Relaxed structures: ZnSiN2

In ZnSiN2, one Zn atom in 8 was replaced by Li, Al or In. All runs used one cell of 32 atoms, in which the atoms and the lattice relaxed.

Li substituting for Zn in ZnSiN2 (I-42d), 1 in 8, spin-polarized, relaxed in r2SCAN:
{"group": "I-4", "cell": {"a": 6.281, "c": 16.576}, "sites": [["Li", "2b", 0, 0, 0.5], ["N", "8g", 0.0268, 0.7783, 0.1876], ["N", "8g", 0.0274, 0.2776, 0.9371], ["N", "8g", 0.0283, 0.2832, 0.4367], ["N", "8g", 0.0286, 0.778, 0.6873], ["Si", "4e", 0, 0, 0.2503], ["Si", "4f", 0, 0.5, 0.5005], ["Si", "8g", 0.2489, 0.7497, 0.1248], ["Zn", "2a", 0, 0, 0], ["Zn", "2c", 0, 0.5, 0.25], ["Zn", "2d", 0, 0.5, 0.75], ["Zn", "8g", 0.2473, 0.7513, 0.3762]]}

Li substituting for Zn in ZnSiN2 (I-42d), 1 in 8, spin-polarized, relaxed in PBEsol:
{"group": "I-4", "cell": {"a": 6.264, "c": 16.624}, "sites": [["Li", "2b", 0, 0, 0.5], ["N", "8g", 0.0255, 0.777, 0.1876], ["N", "8g", 0.0259, 0.2764, 0.9372], ["N", "8g", 0.0272, 0.2808, 0.4369], ["N", "8g", 0.0273, 0.7765, 0.6874], ["Si", "4e", 0, 0, 0.2502], ["Si", "4f", 0, 0.5, 0.5], ["Si", "8g", 0.249, 0.7492, 0.1245], ["Zn", "2a", 0, 0, 0], ["Zn", "2c", 0, 0.5, 0.25], ["Zn", "2d", 0, 0.5, 0.75], ["Zn", "8g", 0.2468, 0.7514, 0.3764]]}

Al substituting for Zn in ZnSiN2 (I-42d), 1 in 8, relaxed in r2SCAN:
{"group": "I-4", "cell": {"a": 6.275, "c": 16.603}, "sites": [["Al", "2b", 0, 0, 0.5], ["N", "8g", 0.0279, 0.7792, 0.6881], ["N", "8g", 0.028, 0.7762, 0.1862], ["N", "8g", 0.028, 0.2779, 0.9372], ["N", "8g", 0.0283, 0.2664, 0.4411], ["Si", "4e", 0, 0, 0.2488], ["Si", "4f", 0, 0.5, 0.5015], ["Si", "8g", 0.2479, 0.7495, 0.6251], ["Zn", "2a", 0, 0, 0], ["Zn", "2c", 0, 0.5, 0.25], ["Zn", "2d", 0, 0.5, 0.75], ["Zn", "8g", 0.2486, 0.7496, 0.8743]]}

Al substituting for Zn in ZnSiN2 (I-42d), 1 in 8, relaxed in PBEsol:
{"group": "I-4", "cell": {"a": 6.262, "c": 16.649}, "sites": [["Al", "2b", 0, 0, 0.5], ["N", "8g", 0.0264, 0.7749, 0.1863], ["N", "8g", 0.0265, 0.7779, 0.688], ["N", "8g", 0.0266, 0.2764, 0.9372], ["N", "8g", 0.0273, 0.2662, 0.4409], ["Si", "4e", 0, 0, 0.2488], ["Si", "4f", 0, 0.5, 0.5015], ["Si", "8g", 0.2482, 0.7494, 0.6252], ["Zn", "2a", 0, 0, 0], ["Zn", "2c", 0, 0.5, 0.25], ["Zn", "2d", 0, 0.5, 0.75], ["Zn", "8g", 0.2489, 0.7494, 0.8744]]}

In substituting for Zn in ZnSiN2 (I-42d), 1 in 8, relaxed in r2SCAN:
{"group": "I-4", "cell": {"a": 6.362, "c": 16.632}, "sites": [["In", "2b", 0, 0, 0.5], ["N", "8g", 0.0286, 0.7809, 0.1893], ["N", "8g", 0.0293, 0.778, 0.6871], ["N", "8g", 0.0299, 0.29, 0.4334], ["N", "8g", 0.0302, 0.279, 0.9377], ["Si", "4e", 0, 0, 0.2516], ["Si", "4f", 0, 0.5, 0.5002], ["Si", "8g", 0.2462, 0.2472, 0.8732], ["Zn", "2a", 0, 0, 0], ["Zn", "2c", 0, 0.5, 0.25], ["Zn", "2d", 0, 0.5, 0.75], ["Zn", "8g", 0.2457, 0.7527, 0.8729]]}

In substituting for Zn in ZnSiN2 (I-42d), 1 in 8, relaxed in PBEsol:
{"group": "I-4", "cell": {"a": 6.342, "c": 16.681}, "sites": [["In", "2b", 0, 0, 0.5], ["N", "8g", 0.0271, 0.7794, 0.1893], ["N", "8g", 0.0278, 0.7766, 0.687], ["N", "8g", 0.0282, 0.2887, 0.4334], ["N", "8g", 0.0287, 0.2774, 0.9378], ["Si", "4e", 0, 0, 0.2516], ["Si", "4f", 0, 0.5, 0.5003], ["Si", "8g", 0.246, 0.2472, 0.8732], ["Zn", "2a", 0, 0, 0], ["Zn", "2c", 0, 0.5, 0.25], ["Zn", "2d", 0, 0.5, 0.75], ["Zn", "8g", 0.2453, 0.7526, 0.8729]]}
